Relaxed structures: InAl3P2Sb2

Shear strain was applied to InAl3P2Sb2 between [010] and [001]. The strain is the decrease of the right angle between them, in hundredths of a radian. Indices refer to the conventional cell of the ordered crystal (Cm). Only the atoms relaxed in the strained cells.

InAl3P2Sb2 (Cm), relaxed in LDA (CP2K):
{"group": "Cm", "cell": {"a": 15.198, "b": 4.151, "c": 7.136, "beta": 117.0}, "sites": [["Al", "2a", 0.0118, 0.5, 0.8687], ["Al", "2a", 0.2497, 0, 0.9297], ["Al", "2a", 0.251, 0.5, 0.3975], ["In", "2a", 0.4891, 0.5, 0.3029], ["P", "2a", 0.1921, 0.5, 0.0266], ["P", "2a", 0.4264, 0, 0.0785], ["Sb", "2a", 0.1899, 0, 0.5189], ["Sb", "2a", 0.442, 0.5, 0.6292]]}

InAl3P2Sb2 (Cm), +0.75% shear strain between [010] and [001], relaxed in HSE06 (our DFT code):
8
Lattice="-4.1928 -0.0158 0 0.027 7.2205 -0.0069 2.0824 -3.7295 -6.827" pbc="T T T"
Al 0.014 2.455 -6.678
Sb -2.111 -1.319 -4.232
P 0.005 2.338 -4.21
Al -2.092 1.229 -3.418
Al 0.014 4.601 -3.41
P -2.088 1.077 -1.003
Sb 0.03 4.94 -0.796
In 0.006 2.262 -0.151

InAl3P2Sb2 (Cm), +0.75% shear strain between [010] and [001], relaxed in PBEsol (our DFT code):
8
Lattice="-4.1854 -0.0157 0 0.027 7.1943 -0.0002 2.0787 -3.7224 -6.8142" pbc="T T T"
Al 0.015 2.447 -6.646
Sb -2.11 -1.323 -4.23
P 0.004 2.317 -4.192
Al -2.089 1.22 -3.412
Al 0.013 4.575 -3.395
P -2.083 1.073 -1.004
Sb 0.031 4.933 -0.787
In 0.006 2.255 -0.158

InAl3P2Sb2 (Cm), +0.75% shear strain between [010] and [001], relaxed in r2SCAN (our DFT code):
8
Lattice="-4.1965 -0.0158 0 0.0271 7.2258 -0.0046 2.0842 -3.7345 -6.8414" pbc="T T T"
Al 0.014 2.454 -6.688
Sb -2.114 -1.321 -4.241
P 0.005 2.338 -4.217
Al -2.094 1.229 -3.42
Al 0.014 4.602 -3.416
P -2.09 1.074 -1.006
Sb 0.03 4.946 -0.8
In 0.006 2.265 -0.15

InAl3P2Sb2 (Cm), +1.5% shear strain between [010] and [001], relaxed in HSE06 (our DFT code):
8
Lattice="-4.1928 -0.0315 0 0.0541 7.2205 -0.0069 2.0684 -3.7217 -6.827" pbc="T T T"
Al 0.027 2.455 -6.678
Sb -2.126 -1.327 -4.232
P 0.01 2.338 -4.21
Al -2.088 1.222 -3.418
Al 0.029 4.601 -3.41
P -2.079 1.069 -1.003
Sb 0.059 4.94 -0.796
In 0.011 2.262 -0.151

InAl3P2Sb2 (Cm), +1.5% shear strain between [010] and [001], relaxed in PBEsol (our DFT code):
8
Lattice="-4.1854 -0.0314 0 0.054 7.1943 -0.0002 2.0647 -3.7145 -6.8142" pbc="T T T"
Al 0.029 2.447 -6.646
Sb -2.126 -1.33 -4.23
P 0.009 2.318 -4.192
Al -2.084 1.212 -3.412
Al 0.025 4.575 -3.395
P -2.074 1.065 -1.004
Sb 0.062 4.933 -0.787
In 0.012 2.255 -0.158

InAl3P2Sb2 (Cm), +1.5% shear strain between [010] and [001], relaxed in r2SCAN (our DFT code):
8
Lattice="-4.1965 -0.0315 0 0.0541 7.2258 -0.0046 2.0702 -3.7266 -6.8414" pbc="T T T"
Al 0.028 2.453 -6.688
Sb -2.129 -1.328 -4.241
P 0.01 2.339 -4.217
Al -2.09 1.222 -3.42
Al 0.028 4.602 -3.416
P -2.081 1.066 -1.006
Sb 0.06 4.946 -0.799
In 0.011 2.265 -0.15

InAl3P2Sb2 (Cm), +2.25% shear strain between [010] and [001], relaxed in HSE06 (our DFT code):
8
Lattice="-4.1928 -0.0473 0 0.0811 7.2205 -0.0069 2.0544 -3.7138 -6.8271" pbc="T T T"
Al 0.041 2.455 -6.678
Sb -2.141 -1.335 -4.232
P 0.015 2.339 -4.21
Al -2.084 1.214 -3.418
Al 0.043 4.601 -3.409
P -2.071 1.061 -1.003
Sb 0.089 4.939 -0.796
In 0.017 2.262 -0.15

InAl3P2Sb2 (Cm), +2.25% shear strain between [010] and [001], relaxed in PBEsol (our DFT code):
8
Lattice="-4.1854 -0.0471 0 0.0809 7.1943 -0.0002 2.0507 -3.7067 -6.8142" pbc="T T T"
Al 0.044 2.446 -6.647
Sb -2.143 -1.338 -4.229
P 0.013 2.318 -4.192
Al -2.08 1.204 -3.413
Al 0.038 4.575 -3.395
P -2.065 1.057 -1.004
Sb 0.093 4.932 -0.786
In 0.019 2.255 -0.157

InAl3P2Sb2 (Cm), +2.25% shear strain between [010] and [001], relaxed in r2SCAN (our DFT code):
8
Lattice="-4.1965 -0.0473 0 0.0812 7.2258 -0.0046 2.0562 -3.7188 -6.8414" pbc="T T T"
Al 0.042 2.453 -6.688
Sb -2.144 -1.336 -4.241
P 0.015 2.339 -4.217
Al -2.086 1.214 -3.42
Al 0.042 4.602 -3.416
P -2.073 1.058 -1.006
Sb 0.09 4.945 -0.799
In 0.017 2.265 -0.15

InAl3P2Sb2 (Cm), +2.25% shear strain between [010] and [001], relaxed in LDA (CP2K):
8
Lattice="-4.1511 -0.0467 0 0.0803 7.1363 -0.0073 2.0339 -3.6701 -6.767" pbc="T T T"
Al 0.042 2.424 -6.614
Sb -2.122 -1.321 -4.197
P 0.014 2.31 -4.172
Al -2.063 1.199 -3.391
Al 0.04 4.552 -3.377
P -2.049 1.044 -0.999
Sb 0.09 4.888 -0.79
In 0.017 2.236 -0.15
